Relaxed structures: WSe2

In WSe2, one Se atom in 16 was replaced by C or Sn. All runs used one cell of 24 atoms, in which the atoms and the lattice relaxed.

C substituting for Se in WSe2 (P63/mmc), 1 in 16, relaxed in r2SCAN+D3(BJ) (our DFT code):
{"group": "P3m1", "cell": {"a": 6.578, "c": 13.033}, "sites": [["C", "1a", 0, 0, 0.6793], ["Se", "1a", 0, 0, 0.8841], ["Se", "1c", "2/3", "1/3", 0.121], ["Se", "1c", "2/3", "1/3", 0.3768], ["Se", "3d", 0.1661, 0.3322, 0.3767], ["Se", "3d", 0.167, 0.334, 0.1209], ["Se", "3d", 0.5, 0, 0.618], ["Se", "3d", 0.5002, 0.0004, 0.8717], ["W", "1a", 0, 0, 0.2483], ["W", "1c", "2/3", "1/3", 0.7445], ["W", "3d", 0, 0.5, 0.249], ["W", "3d", 0.1603, 0.3206, 0.7457]]}

C substituting for Se in WSe2 (P63/mmc), 1 in 16, relaxed in rVV10 (our DFT code):
{"group": "P3m1", "cell": {"a": 6.684, "c": 13.144}, "sites": [["C", "1a", 0, 0, 0.6796], ["Se", "1a", 0, 0, 0.886], ["Se", "1c", "2/3", "1/3", 0.1195], ["Se", "1c", "2/3", "1/3", 0.3782], ["Se", "3d", 0.0001, 0.5001, 0.6164], ["Se", "3d", 0.1661, 0.3322, 0.3782], ["Se", "3d", 0.167, 0.334, 0.1194], ["Se", "3d", 0.5001, 0.0002, 0.8728], ["W", "1a", 0, 0, 0.2483], ["W", "1c", "2/3", "1/3", 0.7443], ["W", "3d", 0.0001, 0.5, 0.249], ["W", "3d", 0.16, 0.3199, 0.7454]]}

C substituting for Se in WSe2 (P63/mmc), 1 in 16, relaxed in LDA (VASP):
{"group": "P3m1", "cell": {"a": 6.493, "c": 12.795}, "sites": [["C", "1a", 0, 0, 0.6784], ["Se", "1a", 0, 0, 0.8857], ["Se", "1c", "2/3", "1/3", 0.1175], ["Se", "1c", "2/3", "1/3", 0.3792], ["Se", "3d", 0.1662, 0.3324, 0.3789], ["Se", "3d", 0.167, 0.334, 0.1173], ["Se", "3d", 0.5001, 0.0002, 0.6156], ["Se", "3d", 0.5003, 0.0007, 0.8756], ["W", "1a", 0, 0, 0.2476], ["W", "1c", "2/3", "1/3", 0.745], ["W", "3d", 0, 0.5, 0.2484], ["W", "3d", 0.162, 0.324, 0.7463]]}

Sn substituting for Se in WSe2 (P63/mmc), 1 in 16, relaxed in r2SCAN+D3(BJ) (our DFT code):
{"group": "P3m1", "cell": {"a": 6.572, "c": 13.406}, "sites": [["Se", "1a", 0, 0, 0.8849], ["Se", "1c", "2/3", "1/3", 0.1216], ["Se", "1c", "2/3", "1/3", 0.3713], ["Se", "3d", 0.0027, 0.5013, 0.88], ["Se", "3d", 0.1664, 0.3327, 0.122], ["Se", "3d", 0.1675, 0.335, 0.3708], ["Se", "3d", 0.5009, 0.0019, 0.6333], ["Sn", "1a", 0, 0, 0.588], ["W", "1a", 0, 0, 0.2471], ["W", "1c", "2/3", "1/3", 0.7568], ["W", "3d", 0.1611, 0.3222, 0.7579], ["W", "3d", 0.5003, 0.0006, 0.2461]]}

Sn substituting for Se in WSe2 (P63/mmc), 1 in 16, relaxed in rVV10 (our DFT code):
{"group": "P3m1", "cell": {"a": 6.68, "c": 13.54}, "sites": [["Se", "1a", 0, 0, 0.887], ["Se", "1c", "2/3", "1/3", 0.1199], ["Se", "1c", "2/3", "1/3", 0.3723], ["Se", "3d", 0.0027, 0.5013, 0.8816], ["Se", "3d", 0.1664, 0.3328, 0.1205], ["Se", "3d", 0.1676, 0.3352, 0.3716], ["Se", "3d", 0.5009, 0.0017, 0.6326], ["Sn", "1a", 0, 0, 0.5861], ["W", "1a", 0, 0, 0.2468], ["W", "1c", "2/3", "1/3", 0.7571], ["W", "3d", 0.1607, 0.3213, 0.7583], ["W", "3d", 0.5004, 0.0008, 0.2457]]}

Sn substituting for Se in WSe2 (P63/mmc), 1 in 16, relaxed in LDA (VASP):
{"group": "P3m1", "cell": {"a": 6.483, "c": 13.131}, "sites": [["Se", "1a", 0, 0, 0.887], ["Se", "1c", "2/3", "1/3", 0.1189], ["Se", "1c", "2/3", "1/3", 0.3751], ["Se", "3d", 0.003, 0.5015, 0.8828], ["Se", "3d", 0.1663, 0.3326, 0.1194], ["Se", "3d", 0.1674, 0.3348, 0.3747], ["Se", "3d", 0.501, 0.002, 0.6294], ["Sn", "1a", 0, 0, 0.5846], ["W", "1a", 0, 0, 0.2478], ["W", "1c", "2/3", "1/3", 0.7561], ["W", "3d", 0.1618, 0.3236, 0.7573], ["W", "3d", 0.5003, 0.0007, 0.2466]]}
